Magnetic moments of Ag4MnNi3O8 (R-3m)

The starting structure is that of Li4MnNi3O8 (R-3m), with Li replaced by Ag.

Method
VASP relaxed the atoms and the lattice in PBE+U, with PBE PAW potentials (O, Mn_pv, Ni_pv, Ag), a 520 eV cutoff, Gaussian smearing of 0.05 eV, U = 3.9 eV on Mn d, U = 6.2 eV on Ni d and 5×5×5 k-points along the computed cell's own vectors. r2SCAN was run once at that geometry, with no U, from the same starting spins. The spins are collinear and spin–orbit coupling is left out, so no moment has an orbital part. An atom's moment is the part within a sphere round it, so the atoms' moments needn't add up to the cell's. In a test, such moments on V to Ni lay typically 0.2 to 0.4 μB from measured ordered moments. In a test, a search of spin orders like the one below ended with antiparallel spins for three in four known antiferromagnets, and with parallel ones for seven in eight ferromagnets.

Computing times, on virtual CPUs of a shared server
Method | k-points | Work | Runs | Total CPU time
PBE+U (VASP) | 5×5×5 | 1 cell of 16 atoms, relaxed | 10 | 5.1 h
r2SCAN (VASP) | 5×5×5 | 1 cell of 16 atoms, fixed geometry | 1 | 35 min
A total includes any relaxation, mostly from another method's geometry, and further runs for band edges, spin states, other properties or references, whose cells and meshes can differ.

A machine-learned potential finds that the relaxed structure, once disturbed, distorts and gains about 115 meV per atom or more. In a metal, r2SCAN tends to overstate moments. The PBE+U formation energy is against the pure elements, each relaxed by the same method but with no U on Mn or Ni. It includes the fitted corrections of Wang et al. (2021) that the Materials Project uses: −0.687 eV for each O, −1.668 eV for each Mn and −2.541 eV for each Ni. In a test on known compounds, such values lay typically 0.05 eV per atom from measured enthalpies, and over 0.18 in one case of ten. It doesn't show whether the crystal is stable against other compounds.

Structure
The crystal is trigonal, R-3m (No. 166, hexagonal axes), with a = 6.015 Å, c = 17.170 Å. These and the sites are of the conventional cell, and the computed one has 16 atoms.

Element | Site | Position | Spin moment in PBE+U (μB) | Spin moment in r2SCAN (μB)
O | 18h | 0.1748, 0.3496, 0.1054 | −0.10 | 0.00
O | 6c | 0, 0, 0.2304 | −0.16 | −0.06
Mn | 3b | 0, 0, 1/2 | 3.30 | 3.03
Ni | 9d | 0, 1/2, 1/2 | 1.66 | 1.35
Ag | 9e | 0, 1/2, 0 | −0.11 | −0.04
Ag | 3a | 0, 0, 0 | −0.04 | −0.02

Results
Net spin moment of the 16-atom cell: PBE+U gives 7.00 μB, r2SCAN gives 7.00 μB
Formation energy: PBE+U gives −0.910 eV/atom
Volume: PBE+U gives 11.21 Å³ per atom

In PBE+U the state given has parallel spins, and no gap or one of under 0.1 eV. Its spins started with sizes of 5 μB on Mn and 3 μB on Ni. The crystal was first relaxed from a start with parallel spins, and two other patterns of signs were then tried at that geometry. The first state is the one given. The nearest other had antiparallel spins that don't cancel, with a net moment of 1.58 μB for this cell, and lay 7 meV per atom of Mn or Ni above it. So small a difference leaves the true order open. The relaxation kept the symmetry of the atoms and their starting spins. Any distortions of under 0.02 Å were then averaged out.